Hexagonal PbHgSe2 from first principles

The starting structure is that of InSe (P6_3/mmc), with In replaced by equal parts of Hg and Pb in one ordered arrangement.

rVV10: plane-wave DFT (our DFT code), gave the structure
HSE06@PBE: hybrid DFT (GPAW), at the rVV10 geometry
GLLB-SC: DFT with a model potential (GPAW), at the rVV10 geometry

Computing times, on virtual CPUs of a shared Intel Xeon (Granite Rapids) server
Method | k-points | One run
rVV10 (our DFT code) | 6×6×2 | not given
GLLB-SC (GPAW) | 6×6×2 | 2 min on 2 CPUs
HSE06@PBE (GPAW) | 4×4×1 | 2 min on 2 CPUs
One run is the wall time to compute the 8-atom cell from scratch, at fixed geometry with those k-points, plus any analysis of its bands, orbitals and charges, which differs between methods.

A machine-learned potential finds that this structure, once disturbed, distorts and gains at least 177 meV per atom. The HSE06@PBE k-mesh misses a band edge, which was reached by a step of 0.15 eV along the rVV10 bands. Spin-orbit coupling is left out of the properties listed below, though the crystal holds Hg and Pb. In rVV10, the valence edge lies off the points of symmetry and was only roughly located, which at times puts the hole mass 10% or more off. The geometry comes from the rVV10 functional, which tends to make lattice constants too large, by up to about 3%.

{"space_group": "P63mc (No. 186)", "abc_angstrom": [4.418, 4.418, 16.152], "angles": [90, 90, 120], "sites": [["Se", "2b", 0.6667, 0.3333, 0.0792], ["Se", "2b", 0.6667, 0.3333, 0.3984], ["Hg", "2b", 0.3333, 0.6667, 0.3585], ["Pb", "2b", 0.3333, 0.6667, 0.164]]}

Property | Method and value
Band gap (eV) | rVV10 gives 0.63, HSE06@PBE gives 1.06, GLLB-SC gives 1.04
Formation energy (eV/atom) | rVV10 gives −0.145
Volume per atom (Å³) | rVV10 gives 34.12
Harmonic-mean electron mass (m_e) | rVV10 gives 0.819
Harmonic-mean hole mass (m_e) | rVV10 gives 0.74
Highest TO phonon at Γ (cm⁻¹) | rVV10 gives 156

In rVV10 the gap is indirect; the valence edge is mainly Se p; the conduction edge is mainly Se p.

At 0 K, rVV10 finds no imaginary vibration at the zone centre.